Relaxed structures: TiMoN2

In TiMoN2, every Mo atom was replaced by Nb or W. Each began in the structure of TiMoN2, and the atoms and the lattice relaxed within its symmetry.

TiMoN2 (P-6m2), relaxed in rSCAN (VASP):
{"group": "P-6m2", "cell": {"a": 2.857, "c": 5.562}, "sites": [["Mo", "1e", "2/3", "1/3", 0], ["N", "2h", "1/3", "2/3", 0.2442], ["Ti", "1f", "2/3", "1/3", 0.5]]}

TiNbN2 (P-6m2), relaxed in LDA (ABINIT):
{"group": "P-6m2", "cell": {"a": 2.888, "c": 5.484}, "sites": [["N", "2h", "1/3", "2/3", 0.2554], ["Nb", "1e", "2/3", "1/3", 0], ["Ti", "1f", "2/3", "1/3", 0.5]]}

TiNbN2 (P-6m2), relaxed in rSCAN (VASP):
{"group": "P-6m2", "cell": {"a": 2.924, "c": 5.547}, "sites": [["N", "2h", "1/3", "2/3", 0.2552], ["Nb", "1e", "2/3", "1/3", 0], ["Ti", "1f", "2/3", "1/3", 0.5]]}

TiWN2 (P-6m2), relaxed in LDA (ABINIT):
{"group": "P-6m2", "cell": {"a": 2.824, "c": 5.521}, "sites": [["N", "2h", "1/3", "2/3", 0.2435], ["Ti", "1f", "2/3", "1/3", 0.5], ["W", "1e", "2/3", "1/3", 0]]}

TiWN2 (P-6m2), relaxed in rSCAN (VASP):
{"group": "P-6m2", "cell": {"a": 2.858, "c": 5.606}, "sites": [["N", "2h", "1/3", "2/3", 0.2415], ["Ti", "1f", "2/3", "1/3", 0.5], ["W", "1e", "2/3", "1/3", 0]]}

TiNbN2 (P-6m2), held on the lattice of TiMoN2, relaxed in LDA (ABINIT):
{"group": "P-6m2", "cell": {"a": 2.823, "c": 5.486}, "sites": [["N", "2h", "1/3", "2/3", 0.2568], ["Nb", "1e", "2/3", "1/3", 0], ["Ti", "1f", "2/3", "1/3", 0.5]]}

TiNbN2 (P-6m2), held on the lattice of TiMoN2, relaxed in rSCAN (VASP):
{"group": "P-6m2", "cell": {"a": 2.857, "c": 5.562}, "sites": [["N", "2h", "1/3", "2/3", 0.2564], ["Nb", "1e", "2/3", "1/3", 0], ["Ti", "1f", "2/3", "1/3", 0.5]]}
